Relaxed structures: TiSnS4

The amount of As in TiSnS4 was varied, by putting it in place of one S atom (next to 3 Ti) in cells of 24 and 6 atoms. In each cell the atoms and the lattice relaxed.

TiSnS4 (P-3m1), relaxed in LDA (ABINIT):
{"group": "P-3m1", "cell": {"a": 3.497, "c": 11.198}, "sites": [["S", "2d", "1/3", "2/3", 0.3803], ["S", "2d", "1/3", "2/3", 0.8645], ["Sn", "1a", 0, 0, 0], ["Ti", "1b", 0, 0, 0.5]]}

As substituting for S (next to 3 Ti) in TiSnS4 (P-3m1), 6.25% As, relaxed in PBE+D3(BJ) (GPAW):
{"group": "P3m1", "cell": {"a": 7.086, "c": 11.089}, "sites": [["As", "1a", 0, 0, 0.3605], ["S", "1a", 0, 0, 0.8654], ["S", "1c", "2/3", "1/3", 0.1383], ["S", "1c", "2/3", "1/3", 0.6232], ["S", "3d", 0.002, 0.501, 0.3772], ["S", "3d", 0.1659, 0.3319, 0.6198], ["S", "3d", 0.1663, 0.3326, 0.1397], ["S", "3d", 0.5001, 0.0002, 0.8648], ["Sn", "1b", "1/3", "2/3", 0.0014], ["Sn", "3d", 0.3334, 0.1667, 0.0019], ["Ti", "1b", "1/3", "2/3", 0.4989], ["Ti", "3d", 0.3376, 0.1688, 0.5008]]}

As substituting for S (next to 3 Ti) in TiSnS4 (P-3m1), 6.25% As, relaxed in optB88-vdW (CP2K):
{"group": "P3m1", "cell": {"a": 7.233, "c": 11.373}, "sites": [["As", "1a", 0, 0, 0.3666], ["S", "1a", 0, 0, 0.8666], ["S", "1c", "2/3", "1/3", 0.1356], ["S", "1c", "2/3", "1/3", 0.6204], ["S", "3d", 0.0014, 0.5007, 0.382], ["S", "3d", 0.166, 0.3321, 0.6165], ["S", "3d", 0.1664, 0.3328, 0.1364], ["S", "3d", 0.5002, 0.0004, 0.866], ["Sn", "1b", "1/3", "2/3", 0.0002], ["Sn", "3d", 0.3334, 0.1667, 0.0011], ["Ti", "1b", "1/3", "2/3", 0.4973], ["Ti", "3d", 0.3376, 0.1688, 0.5026]]}

As substituting for S (next to 3 Ti) in TiSnS4 (P-3m1), 25% As, relaxed in PBE+D3(BJ) (GPAW):
6
Lattice="3.5459 0 0 -1.7729 3.0708 0 0 0 11.0252" pbc="T T T"
Sn 0 0 0.066
S 1.773 1.024 1.625
As 0 2.047 3.902
Ti 0 0 5.572
S 1.773 1.024 6.826
S 0 2.047 9.573

As substituting for S (next to 3 Ti) in TiSnS4 (P-3m1), 25% As, relaxed in LDA (ABINIT):
6
Lattice="3.5164 0 0 -1.7582 3.0453 0 0 0 10.8912" pbc="T T T"
Sn 0 0 0.074
S 1.758 1.015 1.636
As 0 2.03 3.847
Ti 0 0 5.495
S 1.758 1.015 6.723
S 0 2.03 9.453

As substituting for S (next to 3 Ti) in TiSnS4 (P-3m1), 25% As, relaxed in optB88-vdW (CP2K):
6
Lattice="3.6664 0 0 -1.8332 3.1752 0 0 0 11.2155" pbc="T T T"
Sn 0 0 0.038
S 1.833 1.058 1.59
As 0 2.117 4.12
Ti 0 0 5.673
S 1.833 1.058 6.882
S 0 2.117 9.734
